Computed properties of Co5Pb (Cmmm)

Co5Pb was built from Co5Ge (Cmmm) by replacing Ge by Pb.

How was it computed?
We optimised the atoms and lattice with plane-wave PBEsol in VASP, keeping the symmetry. For comparison we relaxed it with the machine-learned potential MACE-MPA-0.

Computing times, on virtual CPUs of a shared Intel Xeon server
Method | k-points | One run
PBEsol (VASP) | 11×11×11 | not given
MS2 (GPAW) | 11×11×11 | 25 min on 8 CPUs
MACE-MPA-0 | n/a | under 1 s on 1 CPU
PBEsol+DMFT (w2dynamics) | 10×10×10 | not given
One run is the wall time to compute the 6-atom cell from scratch, at fixed geometry with those k-points, plus any analysis of its bands, orbitals and charges, which differs between methods. DMFT's k-points and times are for primitive cells, which can have fewer atoms, and one run covers its bands and all the iterations of its loop.

The anisotropy is the energy with the spins across an axis, as a mean over such directions, less that with them along it. Here that axis is the orthorhombic axis of 10.93 Å. It is the spin-orbit part alone, with no dipolar or shape energy, for a perfectly ordered crystal at 0 K, from the magnetic force theorem on a finer k-mesh than the one listed (in the first method, 19×19×18). In tests on 17 metals, PBEsol gave the measured sign for 16, but came within a factor of two for only 10. Bulk Co5Pb was computed with parallel spins. At its relaxed geometry under PBEsol, the lower of two antiparallel starts ends within 15 meV per magnetic atom, so the true order is left open.

What does the calculation predict?
Property | PBEsol | MACE-MPA-0
Formation energy (eV/atom) | 0.276 | 0.288
Spin moment per atom (μB) | 1.09 | n/a
Volume per atom (Å³) | 12.24 | 13.12
Magnetocrystalline anisotropy (positive for an easy axis), in meV/atom | −0.025 | n/a

It has no band gap in PBEsol, and the states at the Fermi level are mainly Co d. Dynamical mean-field theory (PBEsol+DMFT in w2dynamics; U = 7.3 eV and J = 0.88 eV on Co d) describes the paramagnet at 600 K. Such results depend on U and J. The paramagnet is a Fermi liquid. It has a mass enhancement of 2.3 and unscreened d moments of up to 0.8 μB.

What is known of its stability?
At 0 K, MACE-MPA-0 finds no imaginary vibration in a supercell of 48 atoms. In PBEsol it is unstable against its elements.

Where are the atoms?
The crystal is orthorhombic (Cmmm). Its primitive cell in JSON:
{"lattice_angstrom": [[1.8406, -5.4641, 0.0], [1.8406, 5.4641, 0.0], [0.0, 0.0, 3.6503]], "species": ["Co", "Co", "Co", "Co", "Co", "Pb"], "fractional": [[0.0, 0.0, 0.0], [0.6814, 0.3186, 0.0], [0.3186, 0.6814, 0.0], [0.8182, 0.1818, 0.5], [0.1818, 0.8182, 0.5], [0.5, 0.5, 0.5]]}